Relaxed structures: Hf2SSe3

One point defect at a time was put into a sheet of Hf2SSe3: Hf vacancy (site 3 of 3); Se vacancy (site 2 of 3). The perfect cell has 36 atoms. Its lattice was held, and the atoms relaxed.

A sheet of Hf2SSe3, relaxed in r2SCAN:
36
Lattice="12.9491 0 0 0 11.2347 0 0 0 16.2413" pbc="T T F"
Se 4.337 0 6.512
Se 1.024 1.872 6.514
Se 4.337 3.745 6.512
Se 1.024 5.617 6.514
Se 4.337 7.49 6.512
Se 1.024 9.362 6.514
Se 7.599 1.872 6.581
Se 7.599 5.617 6.581
Se 7.599 9.362 6.581
S 10.777 0 6.793
S 10.777 3.745 6.793
S 10.777 7.49 6.793
Hf 0 0 8.121
Hf 6.475 0 8.121
Hf 3.207 1.872 8.069
Hf 0 3.745 8.121
Hf 6.475 3.745 8.121
Hf 3.207 5.617 8.069
Hf 0 7.49 8.121
Hf 6.475 7.49 8.121
Hf 3.207 9.362 8.069
Hf 9.742 1.872 8.172
Hf 9.742 5.617 8.172
Hf 9.742 9.362 8.172
S 2.172 0 9.449
S 2.172 3.745 9.449
S 2.172 7.49 9.449
Se 8.612 0 9.729
Se 5.35 1.872 9.66
Se 11.925 1.872 9.727
Se 8.612 3.745 9.729
Se 5.35 5.617 9.66
Se 11.925 5.617 9.727
Se 8.612 7.49 9.729
Se 5.35 9.362 9.66
Se 11.925 9.362 9.727

A sheet of Hf2SSe3, relaxed in PBEsol:
36
Lattice="12.7358 0 0 0 11.0608 0 0 0 16.2413" pbc="T T F"
Se 4.265 0 6.499
Se 1.011 1.843 6.501
Se 4.265 3.687 6.499
Se 1.011 5.53 6.501
Se 4.265 7.374 6.499
Se 1.011 9.217 6.501
Se 7.47 1.843 6.56
Se 7.47 5.53 6.56
Se 7.47 9.217 6.56
S 10.597 0 6.77
S 10.597 3.687 6.77
S 10.597 7.374 6.77
Hf 0 0 8.121
Hf 6.368 0 8.121
Hf 3.156 1.843 8.078
Hf 0 3.687 8.121
Hf 6.368 3.687 8.121
Hf 3.156 5.53 8.078
Hf 0 7.374 8.121
Hf 6.368 7.374 8.121
Hf 3.156 9.217 8.078
Hf 9.579 1.843 8.164
Hf 9.579 5.53 8.164
Hf 9.579 9.217 8.164
S 2.139 0 9.471
S 2.139 3.687 9.471
S 2.139 7.374 9.471
Se 8.471 0 9.743
Se 5.266 1.843 9.682
Se 11.725 1.843 9.74
Se 8.471 3.687 9.743
Se 5.266 5.53 9.682
Se 11.725 5.53 9.74
Se 8.471 7.374 9.743
Se 5.266 9.217 9.682
Se 11.725 9.217 9.74

A neutral Hf vacancy (site 3 of 3) in a sheet of Hf2SSe3, 36-atom cell, spin-polarized, relaxed in r2SCAN:
35
Lattice="12.9491 0 0 0 11.2347 0 0 0 16.2413" pbc="T T F"
Se 1.049 1.87 6.524
Se 4.312 3.751 6.537
Se 1.036 5.617 6.526
Se 7.596 5.617 6.547
Se 4.312 7.483 6.537
Se 1.049 9.365 6.524
Se 7.585 1.875 6.627
Se 7.585 9.36 6.627
Se 4.398 0 6.711
S 10.82 0 6.734
S 10.804 3.764 6.748
S 10.804 7.471 6.748
Hf 0 0 8.121
Hf 3.215 1.868 8.146
Hf 9.734 1.868 8.095
Hf 0 3.736 8.121
Hf 6.475 3.725 8.121
Hf 3.204 5.617 8.108
Hf 9.745 5.617 8.134
Hf 0 7.499 8.121
Hf 6.475 7.51 8.121
Hf 3.215 9.367 8.146
Hf 9.734 9.367 8.095
S 2.129 0 9.507
Se 8.551 0 9.53
S 2.145 3.764 9.493
S 2.145 7.471 9.493
Se 5.364 1.875 9.614
Se 5.364 9.36 9.614
Se 11.9 1.87 9.717
Se 8.638 3.751 9.705
Se 5.353 5.617 9.694
Se 11.913 5.617 9.716
Se 8.638 7.483 9.705
Se 11.9 9.365 9.717

A neutral Hf vacancy (site 3 of 3) in a sheet of Hf2SSe3, 36-atom cell, spin-polarized, relaxed in PBEsol (doubtful):
35
Lattice="12.7358 0 0 0 11.0608 0 0 0 16.2413" pbc="T T F"
Se 1.071 1.837 6.53
Se 7.442 1.937 6.527
Se 1.039 5.53 6.523
Se 7.458 5.53 6.495
Se 7.442 9.123 6.527
Se 1.071 9.224 6.53
Se 4.219 3.699 6.553
Se 4.219 7.362 6.553
Se 4.375 0 6.743
S 10.65 0 6.687
S 10.644 3.706 6.701
S 10.644 7.355 6.701
Hf 9.527 1.823 8.037
Hf 9.527 9.238 8.037
Hf 0 0 8.121
Hf 0 3.661 8.121
Hf 6.368 3.678 8.121
Hf 9.604 5.53 8.075
Hf 0 7.4 8.121
Hf 6.368 7.383 8.121
Hf 3.209 1.823 8.204
Hf 3.131 5.53 8.166
Hf 3.209 9.238 8.204
Se 8.361 0 9.498
S 2.092 3.706 9.54
S 2.092 7.355 9.54
S 2.086 0 9.554
Se 11.665 1.837 9.711
Se 5.293 1.937 9.715
Se 8.517 3.699 9.688
Se 5.278 5.53 9.746
Se 11.697 5.53 9.718
Se 8.517 7.362 9.688
Se 5.293 9.123 9.715
Se 11.665 9.224 9.711

A neutral Se vacancy (site 2 of 3) in a sheet of Hf2SSe3, 36-atom cell, spin-polarized, relaxed in r2SCAN:
35
Lattice="12.9491 0 0 0 11.2347 0 0 0 16.2413" pbc="T T F"
Se 0.846 1.872 6.398
Se 1.016 5.627 6.544
Se 7.705 5.74 6.484
Se 4.343 7.49 6.528
Se 7.705 9.239 6.484
Se 1.016 9.353 6.544
Se 4.363 0.067 6.587
Se 7.558 1.872 6.597
Se 4.363 3.678 6.587
S 10.773 3.759 6.817
S 10.807 7.49 6.829
S 10.773 11.221 6.817
Hf 2.868 1.872 7.841
Hf 6.64 3.986 7.896
Hf 6.64 10.994 7.896
Hf 3.202 5.611 8.079
Hf 3.202 9.368 8.079
Hf 9.745 1.872 8.195
Hf 12.873 3.784 8.179
Hf 0.042 7.49 8.161
Hf 6.459 7.49 8.18
Hf 12.873 11.195 8.179
Hf 9.82 5.665 8.259
Hf 9.82 9.315 8.259
S 2.183 0.069 9.42
S 2.183 3.676 9.42
S 2.203 7.49 9.491
Se 5.392 5.54 9.637
Se 5.392 9.44 9.637
Se 8.519 0.006 9.697
Se 8.519 3.739 9.697
Se 11.874 1.872 9.774
Se 11.936 5.617 9.837
Se 8.617 7.49 9.784
Se 11.936 9.362 9.837

A neutral Se vacancy (site 2 of 3) in a sheet of Hf2SSe3, 36-atom cell, spin-polarized, relaxed in PBEsol:
35
Lattice="12.7358 0 0 0 11.0608 0 0 0 16.2413" pbc="T T F"
Se 0.821 1.843 6.395
Se 7.444 1.843 6.546
Se 0.994 5.542 6.527
Se 7.582 5.659 6.48
Se 4.28 7.374 6.515
Se 7.582 9.088 6.48
Se 0.994 9.206 6.527
Se 4.288 0.062 6.555
Se 4.288 3.625 6.555
S 10.599 3.709 6.795
S 10.62 7.374 6.813
S 10.599 11.039 6.795
Hf 2.826 1.843 7.846
Hf 6.532 3.906 7.893
Hf 6.532 10.842 7.893
Hf 3.146 5.518 8.075
Hf 3.146 9.23 8.075
Hf 9.591 1.843 8.177
Hf 12.66 3.725 8.187
Hf 0.047 7.374 8.169
Hf 6.345 7.374 8.194
Hf 12.66 11.023 8.187
Hf 9.659 5.578 8.264
Hf 9.659 9.17 8.264
S 2.155 0.069 9.442
S 2.155 3.618 9.442
S 2.169 7.374 9.509
Se 8.37 0.016 9.709
Se 8.37 3.671 9.709
Se 5.308 5.446 9.651
Se 5.308 9.302 9.651
Se 11.668 1.843 9.795
Se 8.476 7.374 9.812
Se 11.738 5.531 9.86
Se 11.738 9.217 9.86
